Relaxed structures: NbAu4

In NbAu4, every Au atom was replaced by Cu or Ag. Each began in the structure of NbAu4, and the atoms and the lattice relaxed within its symmetry.

NbAu4 (I4/m), relaxed in r2SCAN-L (VASP):
{"group": "I4/m", "cell": {"a": 6.474, "c": 4.25}, "sites": [["Au", "8h", 0.105, 0.7047, 0.5], ["Nb", "2a", 0, 0, 0]]}

NbAu4 (I4/m), relaxed in HSE06 (our DFT code):
{"group": "I4/m", "cell": {"a": 6.374, "c": 4.259}, "sites": [["Au", "8h", 0.1049, 0.7043, 0.5], ["Nb", "2a", 0, 0, 0]]}

NbCu4 (I4/m), relaxed in PBEsol (our DFT code):
{"group": "I4/m", "cell": {"a": 5.667, "c": 3.939}, "sites": [["Cu", "8h", 0.0847, 0.6978, 0.5], ["Nb", "2a", 0, 0, 0]]}

NbCu4 (I4/m), relaxed in HSE06 (our DFT code):
{"group": "I4/m", "cell": {"a": 5.711, "c": 4.012}, "sites": [["Cu", "8h", 0.0849, 0.6983, 0.5], ["Nb", "2a", 0, 0, 0]]}

NbAg4 (I4/m), relaxed in PBEsol (our DFT code):
{"group": "I4/m", "cell": {"a": 6.345, "c": 4.158}, "sites": [["Ag", "8h", 0.1014, 0.7016, 0.5], ["Nb", "2a", 0, 0, 0]]}

NbAg4 (I4/m), relaxed in r2SCAN-L (VASP):
{"group": "I4/m", "cell": {"a": 6.463, "c": 4.214}, "sites": [["Ag", "8h", 0.1018, 0.702, 0.5], ["Nb", "2a", 0, 0, 0]]}

NbAg4 (I4/m), relaxed in HSE06 (our DFT code):
{"group": "I4/m", "cell": {"a": 6.424, "c": 4.218}, "sites": [["Ag", "8h", 0.1021, 0.7019, 0.5], ["Nb", "2a", 0, 0, 0]]}
